Trigonal Rb2LuScS4 from first principles

This crystal was derived from Rb2YScS4 (P-3m1) by replacing Y by Lu.

Method
r2SCAN: meta-GGA DFT (our DFT code), gave the structure
HSE06: hybrid DFT (VASP), at the r2SCAN geometry
PBEsol: plane-wave DFT (our DFT code), relaxed for itself
PET-MAD-S 1.6: machine-learned potential, relaxed for itself

Computing times, on virtual CPUs of a shared AMD EPYC server
Method | k-points | One run
r2SCAN (our DFT code) | 7×7×2 | 25 s on 1 CPU
PBEsol (our DFT code) | 7×7×2 | 15 s on 1 CPU
r2SCAN+D3(BJ) (our DFT code) | 7×7×2 | 17 s on 1 CPU
SCAN+rVV10 (VASP) | 7×7×2 | not given
HSE06 (VASP) | 4×4×1 | not given
HISS (our DFT code) | 4×4×1 | 32 s on 1 CPU
HSE06+BSE (VASP) | 8×8×2 | not given
PET-MAD-S 1.6 | n/a | under 1 s on 1 CPU
One run is the wall time to compute the 8-atom cell from scratch, at fixed geometry with those k-points, plus any analysis of its bands, orbitals and charges, which differs between methods. The time of a method with +BSE in its name includes its semilocal bands and screening, but not the run whose gap it borrows.

The formation energy's elemental references include the S8 molecule.

Structure
The crystal is trigonal (P-3m1). Its primitive cell in POSCAR format:
Rb2LuScS4
1.0
3.911 0 0
-1.9555 3.387 0
0 0 15.2234
S Sc Rb Lu
4 1 2 1
Direct
0.3333 0.6667 0.59
0.6667 0.3333 0.41
0.3333 0.6667 0.9035
0.6667 0.3333 0.0965
0 0 0.5
0.3333 0.6667 0.2531
0.6667 0.3333 0.7469
0 0 0

Rb has 6 S at 3.28 to 3.29 Å; Lu has 6 S at 2.69 Å; Sc has 6 S at 2.64 Å.

Stability
At 0 K, r2SCAN finds no imaginary vibration at the zone centre.

Properties
Property | Method and value
Band gap (eV) | r2SCAN gives 2.28, HSE06 gives 3.02, PBEsol gives 1.79
Formation energy (eV/atom) | r2SCAN gives −2.074, PBEsol gives −1.826, PET-MAD-S 1.6 gives −2.090
Volume per atom (Å³) | r2SCAN gives 25.21, PBEsol gives 24.33, PET-MAD-S 1.6 gives 25.17
Mean static permittivity | r2SCAN gives 12.2, PBEsol gives 13.3
Bulk modulus (GPa) | PBEsol gives 50, PET-MAD-S 1.6 gives 50
Harmonic-mean electron mass (m_e) | r2SCAN gives 0.823, PBEsol gives 0.687
Harmonic-mean hole mass (m_e) | r2SCAN gives 0.63, PBEsol gives 0.57

In r2SCAN the gap is indirect; the valence edge is mainly S p; the conduction edge is mainly Sc d.